Relaxed structures from a DFT study of interstitial Pd in GeTe (R3m)

They can include metastable forms and reference structures, such as a clean host or a free molecule. Learned potentials proposed many of the starting structures, and made any amorphous part.

A periodic cell (Ge50PdTe50), relaxed in r2SCAN+rVV10:
101
Lattice="10.4285 -6.0209 -7.205 0 12.0418 -7.205 10.4285 6.0209 7.205" pbc="T T T"
Ge 10.444 3.573 -10.855
Ge 12.496 7.118 -10.928
Ge 8.37 7.161 -10.846
Pd 14.748 8.46 -10.746
Te 10.439 -1.116 -9.4
Te 8.367 2.477 -9.385
Te 12.535 2.485 -9.394
Te 14.629 6.006 -9.391
Te 6.274 6.07 -9.393
Te 4.193 9.664 -9.426
Te 8.37 9.71 -9.385
Te 10.416 6.075 -9.336
Te 12.517 9.774 -9.343
Te 16.751 9.817 -9.3
Ge 10.463 1.171 -7.258
Ge 8.395 4.782 -7.268
Ge 12.54 4.77 -7.253
Ge 6.288 8.338 -7.289
Ge 10.471 8.385 -7.273
Ge 14.619 8.348 -7.248
Ge 12.537 11.996 -7.236
Ge 16.706 12.017 -7.229
Te 10.461 -3.528 -5.771
Te 8.379 0.092 -5.775
Te 12.543 0.073 -5.785
Te 6.29 3.696 -5.776
Te 10.461 3.69 -5.78
Te 14.626 3.681 -5.78
Te 4.196 7.284 -5.803
Te 8.382 7.298 -5.798
Te 12.528 7.284 -5.763
Te 16.712 7.289 -5.773
Te 2.123 10.906 -5.815
Te 6.266 10.887 -5.83
Te 10.446 10.912 -5.77
Te 14.62 10.895 -5.77
Te 18.801 10.921 -5.774
Ge 6.406 13.075 -3.811
Ge 6.285 -1.269 -3.669
Ge 10.454 -1.241 -3.661
Ge 14.643 -1.066 -3.656
Ge 4.199 2.381 -3.677
Ge 8.378 2.372 -3.664
Ge 2.101 5.986 -3.671
Ge 6.294 5.989 -3.669
Ge 10.47 5.993 -3.661
Ge 18.78 5.994 -3.665
Ge 4.195 9.555 -3.69
Ge 16.712 9.565 -3.658
Ge 14.627 13.163 -3.685
Ge 12.548 2.394 -3.623
Ge 16.702 2.391 -3.623
Ge 14.627 5.971 -3.641
Ge 8.385 9.584 -3.644
Ge 12.543 9.571 -3.649
Ge 10.463 13.182 -3.642
Te 2.101 1.286 -2.207
Te 6.29 1.285 -2.202
Te 10.457 1.296 -2.174
Te 18.797 1.301 -2.174
Te 4.196 4.917 -2.201
Te 8.381 4.909 -2.191
Te 12.533 4.907 -2.164
Te 16.716 4.906 -2.168
Te 6.285 8.509 -2.189
Te 10.455 8.497 -2.169
Te 14.629 8.487 -2.179
Te 12.55 12.098 -2.186
Te 10.456 15.733 -2.179
Te 14.622 1.377 -2.087
Te 8.407 12.098 -2.133
Ge 4.192 -0.119 -0.179
Ge 2.01 3.615 -0.159
Ge 6.369 3.604 -0.165
Ge 8.378 -0.052 -0.067
Ge 4.199 7.183 -0.059
Ge 8.365 7.192 -0.051
Ge 10.433 10.804 -0.053
Ge 8.354 14.411 -0.061
Ge 12.53 14.386 -0.069
Ge 10.461 3.563 -0.046
Ge 14.627 3.591 -0.018
Ge 18.792 3.577 -0.034
Ge 12.539 7.201 -0.028
Ge 16.713 7.204 -0.028
Ge 6.288 10.789 -0.042
Ge 14.627 10.773 -0.045
Te 4.188 2.441 1.061
Te 8.351 2.485 1.429
Te 12.536 2.493 1.439
Te 16.709 2.506 1.448
Te 6.279 6.091 1.418
Te 10.447 6.107 1.423
Te 14.628 6.131 1.443
Te 8.364 9.712 1.434
Te 12.535 9.72 1.431
Te 10.442 13.323 1.417
Ge 12.534 4.756 3.532
Ge 10.441 8.392 3.531
Ge 8.366 4.791 3.555
Ge 10.448 5.977 7.14

A periodic cell (Ge50PdTe50, charge +1, atomic moments summing to 0.7 μB), relaxed in r2SCAN+rVV10:
101
Lattice="10.4285 -6.0209 -7.205 0 12.0418 -7.205 10.4285 6.0209 7.205" pbc="T T T"
Ge 10.409 3.558 -10.875
Ge 12.506 7.101 -10.899
Ge 8.312 7.167 -10.863
Te 10.399 -1.116 -9.363
Te 8.319 2.474 -9.39
Te 12.492 2.474 -9.392
Te 6.246 6.065 -9.368
Te 10.419 6.074 -9.398
Te 14.583 6.074 -9.403
Te 4.157 9.693 -9.371
Te 8.306 9.678 -9.398
Te 12.481 9.69 -9.401
Te 16.677 9.684 -9.392
Ge 10.412 1.141 -7.262
Ge 8.314 4.774 -7.269
Ge 12.494 4.765 -7.257
Ge 10.393 8.328 -7.269
Ge 14.599 8.331 -7.272
Ge 6.224 8.373 -7.261
Ge 12.47 11.655 -7.289
Ge 4.161 11.982 -7.26
Te 10.399 -3.58 -5.823
Te 12.495 0.032 -5.8
Te 8.313 0.066 -5.793
Te 6.23 3.693 -5.791
Te 10.404 3.679 -5.793
Te 14.588 3.677 -5.791
Te 4.139 7.283 -5.788
Te 8.316 7.278 -5.776
Te 12.49 7.277 -5.79
Te 16.665 7.282 -5.777
Te 2.063 10.903 -5.779
Te 6.235 10.892 -5.791
Te 10.361 10.862 -5.786
Te 14.604 10.877 -5.799
Te 18.747 10.893 -5.797
Ge 6.227 -1.261 -3.66
Ge 10.375 -1.323 -3.725
Ge 14.608 -1.285 -3.69
Ge 12.478 2.278 -3.719
Ge 8.192 2.437 -3.749
Ge 16.757 2.418 -3.725
Ge 10.399 5.949 -3.669
Ge 14.59 5.948 -3.665
Ge 4.168 9.575 -3.663
Ge 16.663 9.574 -3.654
Ge 6.251 13.189 -3.674
Ge 10.4 13.181 -3.653
Ge 14.592 13.178 -3.652
Ge 4.134 2.404 -3.626
Ge 2.062 6.002 -3.626
Ge 6.241 6.001 -3.638
Ge 18.752 5.988 -3.643
Ge 8.328 9.577 -3.631
Ge 12.494 9.563 -3.645
Te 10.234 1.171 -2.351
Te 14.697 1.208 -2.292
Te 6.213 1.283 -2.187
Te 18.762 1.274 -2.189
Te 4.154 4.914 -2.162
Te 8.307 4.88 -2.182
Te 12.492 4.853 -2.207
Te 16.674 4.882 -2.184
Te 6.236 8.503 -2.166
Te 10.413 8.476 -2.174
Te 14.577 8.473 -2.183
Te 8.31 12.094 -2.171
Te 12.493 12.099 -2.177
Te 10.4 15.709 -2.177
Te 2.06 1.311 -2.138
Pd 12.392 1.874 -0.958
Ge 8.313 -0.036 -0.088
Ge 16.673 -0.039 -0.098
Ge 2.075 3.532 -0.077
Ge 6.255 3.562 -0.057
Ge 18.741 3.551 -0.061
Ge 16.664 7.188 -0.051
Ge 6.247 10.79 -0.063
Ge 10.413 10.782 -0.071
Ge 14.56 10.787 -0.069
Ge 12.485 14.374 -0.059
Ge 10.406 17.994 -0.065
Ge 4.162 7.174 -0.042
Ge 8.341 7.183 -0.031
Ge 12.494 7.181 -0.036
Ge 8.328 14.406 -0.047
Ge 10.444 3.573 0.05
Ge 14.586 3.613 0.074
Te 4.164 2.455 1.397
Te 8.315 2.453 1.44
Te 6.248 6.086 1.425
Te 8.319 9.703 1.416
Te 12.486 9.688 1.401
Te 10.404 13.302 1.421
Te 16.678 2.452 1.457
Te 10.406 6.128 1.467
Te 14.592 6.141 1.461
Te 12.516 2.612 1.648
Ge 8.329 4.761 3.542
Ge 12.497 4.833 3.617
Ge 10.423 8.399 3.561

A periodic cell (Ge50PdTe50, charge +2), relaxed in r2SCAN+rVV10:
101
Lattice="10.4285 -6.0209 -7.205 0 12.0418 -7.205 10.4285 6.0209 7.205" pbc="T T T"
Ge 10.405 3.519 -10.87
Ge 12.493 7.057 -10.887
Ge 8.322 7.122 -10.81
Te 10.389 -1.128 -9.358
Te 8.319 2.45 -9.369
Te 12.481 2.435 -9.384
Te 10.431 6.031 -9.374
Te 14.564 6.043 -9.362
Te 4.177 9.662 -9.352
Te 8.319 9.654 -9.364
Te 16.677 9.683 -9.363
Te 6.291 6.041 -9.285
Te 12.484 9.71 -9.343
Ge 10.402 8.285 -7.256
Ge 14.573 8.335 -7.263
Ge 12.398 11.693 -7.264
Ge 4.173 11.977 -7.261
Ge 10.417 1.173 -7.186
Ge 8.295 4.752 -7.244
Ge 12.509 4.75 -7.24
Ge 6.301 8.333 -7.238
Te 10.402 -3.635 -5.81
Te 8.314 0.073 -5.76
Te 12.511 0.054 -5.767
Te 6.213 3.661 -5.783
Te 10.427 3.67 -5.762
Te 14.607 3.684 -5.765
Te 12.504 7.253 -5.764
Te 16.669 7.287 -5.794
Te 10.36 10.789 -5.763
Te 6.29 10.898 -5.795
Te 14.536 10.91 -5.816
Te 18.727 10.859 -5.791
Te 8.355 7.233 -5.737
Te 4.219 7.251 -5.723
Te 2.103 10.867 -5.748
Ge 12.574 2.324 -3.781
Ge 10.398 -1.427 -3.731
Ge 8.211 2.41 -3.728
Ge 2.02 5.963 -3.665
Ge 14.606 5.965 -3.661
Ge 10.446 13.185 -3.675
Ge 6.242 -1.278 -3.633
Ge 14.604 -1.216 -3.624
Ge 16.684 2.35 -3.643
Ge 4.128 2.367 -3.614
Ge 10.513 5.924 -3.618
Ge 6.125 6.005 -3.628
Ge 18.715 5.972 -3.621
Ge 4.118 9.544 -3.641
Ge 8.314 9.541 -3.633
Ge 12.487 9.568 -3.643
Ge 16.686 9.601 -3.591
Ge 14.605 13.135 -3.637
Ge 6.198 13.157 -3.632
Te 10.356 1.15 -2.552
Te 6.226 1.271 -2.162
Te 14.614 1.27 -2.188
Te 12.577 4.839 -2.188
Te 4.129 4.906 -2.153
Te 16.671 4.866 -2.151
Te 6.231 8.457 -2.156
Te 10.42 8.466 -2.167
Te 14.583 8.489 -2.164
Te 8.322 12.08 -2.199
Te 12.497 12.081 -2.169
Te 10.417 15.679 -2.165
Te 2.079 1.313 -2.086
Te 18.757 1.264 -2.125
Te 8.433 4.801 -2.094
Pd 11.46 1.911 -0.373
Ge 8.329 -0.049 -0.083
Ge 16.683 -0.044 -0.089
Ge 2.046 3.51 -0.051
Ge 12.537 7.12 -0.098
Ge 10.424 10.741 -0.077
Ge 8.325 14.381 -0.078
Ge 6.123 3.572 -0.039
Ge 18.744 3.55 -0.037
Ge 9.975 3.767 0.007
Ge 4.151 7.181 -0.029
Ge 8.262 7.219 -0.042
Ge 16.65 7.17 -0.05
Ge 6.275 10.811 -0.04
Ge 14.567 10.76 -0.049
Ge 12.517 14.346 -0.028
Ge 10.4 17.943 -0.044
Ge 14.609 3.551 0.094
Te 10.38 6.069 1.396
Te 12.488 9.633 1.403
Te 8.341 9.67 1.416
Te 10.429 13.278 1.416
Te 16.717 2.45 1.482
Te 4.121 2.458 1.458
Te 8.18 2.486 1.487
Te 6.214 6.091 1.454
Te 14.596 6.097 1.461
Te 12.71 2.527 1.777
Ge 8.331 4.762 3.594
Ge 12.502 4.79 3.596
Ge 10.421 8.442 3.67

A periodic cell (Ge50PdTe50), relaxed in r2SCAN+rVV10:
101
Lattice="10.4285 -6.0209 -7.205 0 12.0418 -7.205 10.4285 6.0209 7.205" pbc="T T T"
Ge 12.468 7.162 -10.914
Ge 10.433 3.627 -10.84
Ge 8.368 7.231 -10.836
Pd 14.731 8.41 -10.735
Te 10.434 -1.174 -9.416
Te 8.354 2.423 -9.382
Te 12.526 2.421 -9.39
Te 14.622 5.936 -9.376
Te 6.274 6.034 -9.384
Te 4.194 9.626 -9.416
Te 8.372 9.649 -9.396
Te 12.5 9.676 -9.378
Te 10.4 6 -9.335
Te 16.777 9.72 -9.344
Ge 8.392 4.837 -7.255
Ge 6.29 8.413 -7.27
Ge 10.462 8.451 -7.255
Ge 6.272 1.231 -7.227
Ge 10.453 1.235 -7.246
Ge 12.547 4.838 -7.246
Ge 14.62 8.452 -7.228
Te 10.454 -3.585 -5.795
Te 8.367 0.021 -5.786
Te 12.537 0.015 -5.796
Te 6.284 3.633 -5.778
Te 10.461 3.635 -5.783
Te 14.623 3.623 -5.781
Te 4.197 7.233 -5.802
Te 8.373 7.243 -5.797
Te 12.536 7.243 -5.771
Te 16.712 7.246 -5.776
Te 2.114 10.856 -5.804
Te 6.277 10.853 -5.809
Te 10.454 10.852 -5.787
Te 14.624 10.853 -5.774
Te 18.798 10.859 -5.784
Ge 6.424 13.123 -3.791
Ge 6.288 -1.201 -3.667
Ge 10.452 -1.174 -3.663
Ge 14.646 -1.06 -3.684
Ge 4.202 2.426 -3.678
Ge 8.381 2.433 -3.664
Ge 2.099 6.048 -3.661
Ge 6.29 6.043 -3.66
Ge 10.473 6.049 -3.658
Ge 18.773 6.058 -3.662
Ge 4.193 9.608 -3.671
Ge 14.627 13.243 -3.66
Ge 12.551 2.452 -3.622
Ge 16.702 2.451 -3.623
Ge 14.625 6.043 -3.643
Ge 8.391 9.643 -3.628
Ge 12.543 9.649 -3.643
Ge 16.715 9.647 -3.644
Ge 10.462 13.254 -3.634
Te 2.108 1.219 -2.211
Te 6.291 1.217 -2.213
Te 10.455 1.23 -2.187
Te 18.802 1.234 -2.185
Te 4.195 4.846 -2.211
Te 8.386 4.847 -2.204
Te 12.535 4.853 -2.171
Te 16.711 4.854 -2.176
Te 6.29 8.443 -2.187
Te 10.469 8.438 -2.175
Te 14.629 8.448 -2.184
Te 12.548 12.053 -2.18
Te 10.455 15.668 -2.187
Te 14.626 1.304 -2.108
Te 8.417 12.029 -2.131
Ge 4.193 -0.063 -0.151
Ge 6.362 3.679 -0.15
Ge 8.383 0.018 -0.06
Ge 16.706 0.004 -0.05
Ge 2.013 3.691 -0.149
Ge 4.195 7.242 -0.056
Ge 12.529 14.452 -0.054
Ge 12.541 0.007 -0.048
Ge 10.472 3.632 -0.049
Ge 14.631 3.617 -0.035
Ge 18.778 3.632 -0.04
Ge 8.372 7.251 -0.046
Ge 12.549 7.25 -0.03
Ge 14.627 10.839 -0.038
Ge 6.28 10.853 -0.035
Ge 10.442 10.861 -0.043
Ge 8.363 14.474 -0.045
Te 4.184 2.441 1.069
Te 8.361 2.428 1.409
Te 12.541 2.421 1.418
Te 16.707 2.425 1.424
Te 6.281 6.032 1.407
Te 10.459 6.039 1.41
Te 14.622 6.052 1.439
Te 8.368 9.652 1.425
Te 12.542 9.654 1.427
Te 10.452 13.263 1.417
Ge 12.533 4.825 3.543
Ge 10.445 8.451 3.542
Ge 8.377 4.846 3.551
Ge 10.446 6.041 7.152

A periodic cell (Ge50PdTe50), relaxed in r2SCAN+rVV10:
101
Lattice="10.4285 -6.0209 -7.205 0 12.0418 -7.205 10.4285 6.0209 7.205" pbc="T T T"
Ge 10.459 5.989 -14.345
Ge 10.408 3.53 -10.86
Ge 8.341 7.158 -10.84
Ge 12.51 7.244 -10.769
Te 10.42 -1.148 -9.357
Te 8.327 2.46 -9.356
Te 12.506 2.458 -9.373
Te 6.251 6.076 -9.369
Te 10.421 6.073 -9.362
Te 4.269 9.672 -9.427
Te 8.349 9.698 -9.387
Te 16.654 9.713 -9.374
Te 14.599 6.083 -9.344
Te 12.498 9.748 -9.334
Pd 1.9 10.342 -8.123
Ge 10.411 8.34 -7.261
Ge 6.229 8.378 -7.25
Ge 8.323 11.973 -7.259
Ge 10.411 1.154 -7.242
Ge 12.498 4.743 -7.238
Ge 8.326 4.762 -7.235
Ge 14.593 8.354 -7.237
Ge 12.504 11.978 -7.237
Ge 16.684 11.98 -7.232
Ge 4.158 12.044 -7.137
Te 8.325 0.082 -5.759
Te 12.499 0.076 -5.774
Te 6.246 3.669 -5.763
Te 10.415 3.665 -5.766
Te 14.578 3.669 -5.757
Te 8.334 7.272 -5.779
Te 12.501 7.262 -5.772
Te 16.665 7.274 -5.758
Te 10.411 10.856 -5.805
Te 14.597 10.892 -5.769
Te 10.42 -3.487 -5.714
Te 4.199 7.263 -5.735
Te 6.256 10.892 -5.743
Te 18.771 10.873 -5.746
Te 2.11 11.039 -5.528
Ge 6.312 -1.216 -3.69
Ge 12.502 9.528 -3.673
Ge 10.381 13.12 -3.71
Ge 14.603 13.174 -3.663
Ge 10.424 -1.246 -3.645
Ge 14.569 -1.216 -3.614
Ge 4.155 2.364 -3.649
Ge 8.322 2.369 -3.616
Ge 12.499 2.386 -3.6
Ge 16.686 2.375 -3.623
Ge 2.069 5.953 -3.623
Ge 6.233 5.964 -3.642
Ge 10.411 5.959 -3.639
Ge 14.598 5.961 -3.636
Ge 18.769 5.963 -3.625
Ge 4.171 9.552 -3.639
Ge 8.322 9.566 -3.637
Ge 16.683 9.571 -3.64
Ge 6.23 13.187 -3.632
Te 10.22 15.618 -2.335
Te 2.072 1.292 -2.197
Te 6.24 1.276 -2.154
Te 18.76 1.274 -2.152
Te 4.159 4.879 -2.16
Te 8.332 4.889 -2.157
Te 12.504 4.887 -2.159
Te 16.68 4.888 -2.152
Te 10.427 8.475 -2.172
Te 14.588 8.479 -2.173
Te 8.316 12.08 -2.172
Te 12.496 12.054 -2.212
Te 10.407 1.296 -2.14
Te 14.6 1.298 -2.137
Te 6.258 8.477 -2.145
Ge 12.506 14.084 -0.097
Ge 2.071 3.595 -0.007
Ge 6.238 3.575 -0.046
Ge 10.41 3.555 -0.047
Ge 14.587 3.561 -0.022
Ge 18.768 3.576 -0.016
Ge 4.144 7.189 -0.049
Ge 8.329 7.187 -0.044
Ge 12.498 7.181 -0.017
Ge 16.67 7.181 -0.042
Ge 6.233 10.778 -0.015
Ge 10.396 10.755 -0.032
Ge 14.604 10.759 -0.037
Ge 8.337 14.402 -0.038
Te 8.324 2.469 1.419
Te 12.497 2.459 1.431
Te 16.684 2.475 1.445
Te 6.24 6.106 1.422
Te 10.41 6.094 1.442
Te 14.595 6.096 1.447
Te 12.501 9.701 1.435
Te 4.175 2.535 1.473
Te 8.331 9.691 1.452
Te 10.389 13.272 1.451
Ge 8.207 4.838 3.472
Ge 12.491 4.737 3.554
Ge 10.403 8.375 3.55

A periodic cell (Ge50PdTe50), relaxed in r2SCAN+rVV10:
101
Lattice="10.4285 -6.0209 -7.205 0 12.0418 -7.205 10.4285 6.0209 7.205" pbc="T T T"
Ge 8.32 7.185 -10.854
Ge 12.495 7.15 -10.854
Ge 10.414 3.563 -10.84
Te 10.411 -1.119 -9.368
Te 8.335 2.476 -9.367
Te 12.503 2.466 -9.37
Te 10.421 6.077 -9.376
Te 14.588 6.066 -9.375
Te 12.495 9.668 -9.395
Te 16.681 9.689 -9.379
Te 6.288 6.063 -9.338
Te 8.344 9.694 -9.339
Te 4.184 9.853 -9.129
Ge 14.588 8.328 -7.281
Ge 12.466 11.936 -7.299
Ge 16.693 11.971 -7.274
Ge 10.41 1.178 -7.221
Ge 14.583 1.191 -7.198
Ge 8.322 4.77 -7.239
Ge 12.494 4.766 -7.245
Ge 6.25 8.356 -7.245
Ge 10.408 8.368 -7.237
Ge 8.318 11.993 -7.232
Ge 4.161 12.069 -7.167
Te 10.433 -3.536 -5.778
Te 8.328 0.082 -5.761
Te 6.244 3.679 -5.761
Te 10.417 3.69 -5.757
Te 14.59 3.688 -5.762
Te 4.16 7.281 -5.775
Te 12.511 7.278 -5.774
Te 16.674 7.284 -5.777
Te 2.076 10.898 -5.761
Te 10.406 10.884 -5.769
Te 14.584 10.851 -5.817
Te 18.768 10.895 -5.77
Te 12.491 0.098 -5.733
Te 8.342 7.278 -5.749
Te 6.25 10.909 -5.747
Ge 10.409 -1.263 -3.652
Ge 14.588 12.868 -3.698
Ge 14.589 -1.26 -3.635
Ge 4.157 2.396 -3.611
Ge 8.325 2.375 -3.635
Ge 12.498 2.364 -3.639
Ge 16.673 2.366 -3.621
Ge 2.071 5.981 -3.642
Ge 6.226 5.992 -3.644
Ge 10.413 5.987 -3.643
Ge 14.581 5.981 -3.622
Ge 18.755 5.986 -3.647
Ge 4.159 9.565 -3.637
Ge 8.317 9.585 -3.623
Ge 12.477 9.559 -3.637
Ge 16.689 9.563 -3.641
Ge 6.248 13.178 -3.639
Ge 10.421 13.202 -3.648
Ge 6.24 -1.195 -3.528
Te 10.412 1.272 -2.176
Te 14.584 1.264 -2.168
Te 18.771 1.276 -2.16
Te 4.157 4.896 -2.172
Te 8.326 4.909 -2.172
Te 12.495 4.898 -2.158
Te 16.678 4.9 -2.158
Te 6.237 8.489 -2.153
Te 10.408 8.49 -2.153
Te 14.588 8.5 -2.17
Te 8.32 12.099 -2.16
Te 2.072 1.337 -2.117
Te 6.254 1.34 -2.12
Te 12.466 12.075 -2.145
Te 10.429 15.699 -2.147
Ge 10.297 3.631 -0.123
Ge 18.838 3.612 -0.092
Ge 12.491 7.176 -0.051
Ge 16.677 7.189 -0.052
Ge 12.494 14.377 -0.052
Ge 14.573 3.532 -0.038
Ge 2.086 3.588 -0.027
Ge 6.223 3.614 -0.006
Ge 8.343 7.198 -0.015
Ge 6.254 10.788 -0.034
Ge 10.424 10.782 -0.027
Ge 14.581 10.773 -0.021
Ge 8.337 14.391 -0.039
Ge 10.428 18.008 -0.036
Te 12.319 2.392 1.295
Te 16.793 2.442 1.368
Te 8.309 2.496 1.435
Te 10.419 6.093 1.45
Te 14.591 6.106 1.401
Te 12.501 9.691 1.45
Te 10.412 13.303 1.447
Te 4.157 2.534 1.483
Te 6.255 6.128 1.472
Te 8.338 9.71 1.452
Pd 14.473 3.094 2.703
Ge 8.345 4.764 3.567
Ge 10.425 8.393 3.578
Ge 12.54 4.795 3.665

A periodic cell (Ge25PdTe25), relaxed in r2SCAN+rVV10:
51
Lattice="0 0 -10.8076 10.4285 6.0209 -3.6025 0 -12.0418 -3.6025" pbc="T T T"
Te 8.367 -7.199 -16.519
Ge 8.31 -4.849 -14.439
Ge 10.415 -1.231 -14.406
Te 2.112 -6.028 -12.979
Te 0.038 -9.642 -12.918
Te 6.286 -6.023 -12.921
Te 4.199 -2.419 -12.925
Te 8.375 -2.406 -12.877
Te 6.278 1.181 -12.924
Te 10.222 1.379 -12.883
Ge 6.341 -3.587 -10.917
Ge 4.088 -7.275 -10.832
Ge 8.307 -7.241 -10.828
Ge 2.026 -3.697 -10.823
Ge 4.159 -0.065 -10.831
Ge 8.356 -0.018 -10.842
Ge 6.243 3.564 -10.831
Ge 10.415 3.582 -10.816
Pd 1.937 -6.105 -9.399
Te 2.147 -8.711 -9.303
Te 6.253 -8.419 -9.323
Te 4.318 -4.755 -9.342
Te 8.375 -4.824 -9.295
Te 2.109 -1.244 -9.322
Te 6.282 -1.204 -9.297
Te 4.199 2.369 -9.331
Te 8.374 2.4 -9.3
Ge 6.278 -6.036 -7.256
Ge 4.191 -2.425 -7.266
Ge 2.053 1.025 -7.333
Ge 10.39 1.205 -7.254
Ge 0.008 -9.65 -7.235
Ge 8.335 -2.438 -7.232
Ge 6.252 1.162 -7.237
Ge 2.122 -6.022 -6.962
Te 0.009 -7.241 -5.668
Te 4.255 -7.248 -5.656
Te 2.128 -3.564 -5.659
Te 6.295 -3.611 -5.723
Te 0.011 0.003 -5.712
Te 4.221 -0.026 -5.717
Te 8.37 0.012 -5.716
Ge 2.083 -8.496 -3.655
Ge 8.193 2.431 -3.734
Ge 4.178 -4.842 -3.627
Ge 6.229 -1.254 -3.633
Ge 2.059 -1.229 -3.628
Ge 4.153 2.37 -3.618
Ge 10.41 6.003 -3.626
Te 0.003 -2.398 -2.122
Te 2.111 1.199 -2.1

A periodic cell (Ge50PdTe50), relaxed in r2SCAN+rVV10:
101
Lattice="10.4285 -6.0209 -7.205 0 12.0418 -7.205 10.4285 6.0209 7.205" pbc="T T T"
Ge 12.507 6.993 -10.975
Ge 10.395 3.526 -10.853
Ge 8.34 7.156 -10.846
Te 10.406 -1.136 -9.35
Te 8.316 2.457 -9.362
Te 12.491 2.465 -9.365
Te 10.414 6.035 -9.399
Te 14.578 6.033 -9.392
Te 6.251 6.067 -9.358
Te 12.509 9.396 -9.399
Te 4.158 9.68 -9.367
Te 8.344 9.686 -9.336
Te 16.661 9.673 -9.334
Ge 10.418 1.14 -7.273
Ge 12.503 4.747 -7.24
Ge 8.34 4.762 -7.244
Ge 6.258 8.367 -7.229
Ge 10.419 8.36 -7.218
Ge 14.587 8.364 -7.213
Ge 4.163 11.963 -7.239
Ge 8.338 11.976 -7.246
Ge 16.664 11.976 -7.248
Ge 12.496 12.051 -6.962
Te 10.425 -3.581 -5.777
Te 12.503 0.05 -5.838
Te 8.329 0.052 -5.766
Te 6.244 3.677 -5.774
Te 10.409 3.661 -5.774
Te 14.582 3.662 -5.769
Te 4.153 7.255 -5.779
Te 2.062 10.84 -5.792
Te 18.758 10.881 -5.755
Te 8.316 7.264 -5.742
Te 12.496 7.268 -5.744
Te 16.674 7.261 -5.73
Te 6.224 10.879 -5.745
Te 10.363 10.865 -5.706
Te 14.624 10.866 -5.714
Ge 8.201 2.398 -3.752
Ge 16.778 2.377 -3.726
Ge 6.264 -1.276 -3.631
Ge 10.467 -1.312 -3.607
Ge 14.561 -1.312 -3.61
Ge 12.497 2.336 -3.582
Ge 4.124 2.357 -3.641
Ge 10.419 5.945 -3.628
Ge 14.584 5.94 -3.621
Ge 2.066 5.972 -3.621
Ge 6.239 5.989 -3.64
Ge 18.755 5.971 -3.636
Ge 12.511 9.537 -3.629
Ge 4.183 9.551 -3.644
Ge 8.343 9.57 -3.613
Ge 16.665 9.568 -3.622
Ge 6.245 13.168 -3.638
Ge 10.402 13.193 -3.612
Ge 14.603 13.184 -3.62
Pd 12.419 -0.02 -2.176
Te 6.214 1.266 -2.186
Te 18.769 1.258 -2.169
Te 4.151 4.884 -2.153
Te 8.301 4.89 -2.163
Te 16.677 4.874 -2.151
Te 6.243 8.48 -2.15
Te 10.421 8.469 -2.156
Te 14.578 8.465 -2.159
Te 12.499 12.08 -2.152
Te 10.406 15.704 -2.156
Te 2.064 1.254 -2.149
Te 10.205 1.42 -2.114
Te 14.741 1.357 -2.137
Te 12.496 4.869 -2.119
Te 8.321 12.086 -2.148
Ge 2.076 3.542 -0.079
Ge 4.17 7.165 -0.07
Ge 12.498 14.335 -0.055
Ge 6.244 3.544 -0.036
Ge 18.764 3.537 -0.033
Ge 10.399 3.586 -0.001
Ge 14.603 3.567 -0.017
Ge 8.321 7.163 -0.03
Ge 12.505 7.163 -0.02
Ge 16.69 7.157 -0.038
Ge 6.235 10.786 -0.029
Ge 10.425 10.76 -0.034
Ge 14.566 10.765 -0.045
Ge 8.316 14.383 -0.015
Ge 10.412 17.993 -0.037
Te 4.145 2.445 1.424
Te 6.237 6.071 1.438
Te 8.315 9.692 1.44
Te 12.493 9.687 1.446
Te 10.407 13.275 1.435
Te 8.312 2.459 1.456
Te 12.491 2.517 1.511
Te 16.675 2.454 1.453
Te 10.399 6.115 1.477
Te 14.597 6.097 1.462
Ge 8.317 4.744 3.575
Ge 12.501 4.757 3.576
Ge 10.434 8.375 3.573

A periodic cell (Ge25PdTe25, charge +1, atomic moments summing to 0.7 μB), relaxed in r2SCAN+rVV10:
51
Lattice="0 0 -10.8076 10.4285 6.0209 -3.6025 0 -12.0418 -3.6025" pbc="T T T"
Te 8.393 -7.193 -16.546
Ge 6.188 -8.452 -14.572
Ge 8.389 -4.816 -14.577
Ge 10.363 -1.225 -14.494
Te 6.292 -5.843 -13.088
Te 0.022 -9.613 -12.976
Te 2.139 -6.007 -12.99
Te 4.199 -2.407 -12.996
Te 8.375 -2.389 -12.973
Te 6.282 1.189 -12.985
Pd 6.007 -8.293 -11.899
Ge 4.144 -0.129 -10.968
Ge 3.995 -7.156 -10.856
Ge 2.046 -3.642 -10.871
Ge 6.239 -3.613 -10.916
Ge 10.39 -3.626 -10.904
Ge 8.291 -0.025 -10.947
Ge 10.416 3.637 -10.943
Te 4.082 2.318 -9.535
Te 2.119 -1.209 -9.357
Te 6.297 -1.173 -9.381
Te 8.415 2.415 -9.445
Te 2.093 -8.438 -9.33
Te 0.045 -4.817 -9.348
Te 4.237 -4.782 -9.343
Te 8.367 -4.772 -9.337
Ge 4.098 -9.663 -7.311
Ge 2.035 -6.029 -7.31
Ge 6.222 -6.011 -7.256
Ge 4.124 -2.416 -7.291
Ge 8.3 -2.428 -7.28
Ge 2.049 1.176 -7.269
Ge 10.378 1.198 -7.282
Ge 6.212 1.17 -7.206
Ge 8.332 4.8 -7.178
Te 0.013 -7.202 -5.8
Te 4.165 -7.191 -5.782
Te 2.108 -3.583 -5.796
Te 0.02 0.006 -5.756
Te 6.284 -3.576 -5.748
Te 4.175 0.011 -5.728
Te 8.405 0.021 -5.725
Te 6.354 3.621 -5.547
Ge 1.992 -8.419 -3.755
Ge 4.119 -4.826 -3.771
Ge 2.046 -1.217 -3.701
Ge 6.224 -1.229 -3.692
Ge 8.338 2.367 -3.657
Ge 10.394 6.002 -3.683
Te 2.096 1.208 -2.177
Te 0.072 -2.421 -2.12
